Relaxed structures: Ni2GeSi

A uniaxial stress strained Ni2GeSi along [100]. Positive strain is tensile. Indices refer to the conventional cell of the ordered crystal (Pmn21). The atoms and the rest of the lattice relaxed, so that the only stress is the imposed one.

Ni2GeSi (Pmn21), -1.2% uniaxial strain along [100], relaxed in PBE (GPAW):
{"group": "Pmn2_1", "cell": {"a": 3.361, "b": 5.365, "c": 5.746}, "sites": [["Ge", "2a", 0, 0.9369, 0.4178], ["Ni", "2a", 0, 0.2698, 0.688], ["Ni", "2a", 0, 0.7436, 0.811], ["Si", "2a", 0, 0.4344, 0.0832]]}

Ni2GeSi (Pmn21), -2.4% uniaxial strain along [100], relaxed in PBE (GPAW):
{"group": "Pmn2_1", "cell": {"a": 3.321, "b": 5.402, "c": 5.773}, "sites": [["Ge", "2a", 0, 0.9375, 0.4201], ["Ni", "2a", 0, 0.27, 0.6879], ["Ni", "2a", 0, 0.7426, 0.8111], ["Si", "2a", 0, 0.4343, 0.0809]]}

Ni2GeSi (Pmn21), -3.6% uniaxial strain along [100], relaxed in PBE (GPAW):
{"group": "Pmn2_1", "cell": {"a": 3.28, "b": 5.442, "c": 5.804}, "sites": [["Ge", "2a", 0, 0.9382, 0.4224], ["Ni", "2a", 0, 0.2702, 0.688], ["Ni", "2a", 0, 0.7416, 0.811], ["Si", "2a", 0, 0.4343, 0.0786]]}

Ni2GeSi (Pmn21), -3.6% uniaxial strain along [100], other dimensions held, relaxed in PBE (GPAW):
{"group": "Pmn2_1", "cell": {"a": 3.28, "b": 5.331, "c": 5.723}, "sites": [["Ge", "2a", 0, 0.9359, 0.4202], ["Ni", "2a", 0, 0.2704, 0.6868], ["Ni", "2a", 0, 0.7445, 0.8123], ["Si", "2a", 0, 0.4329, 0.0807]]}
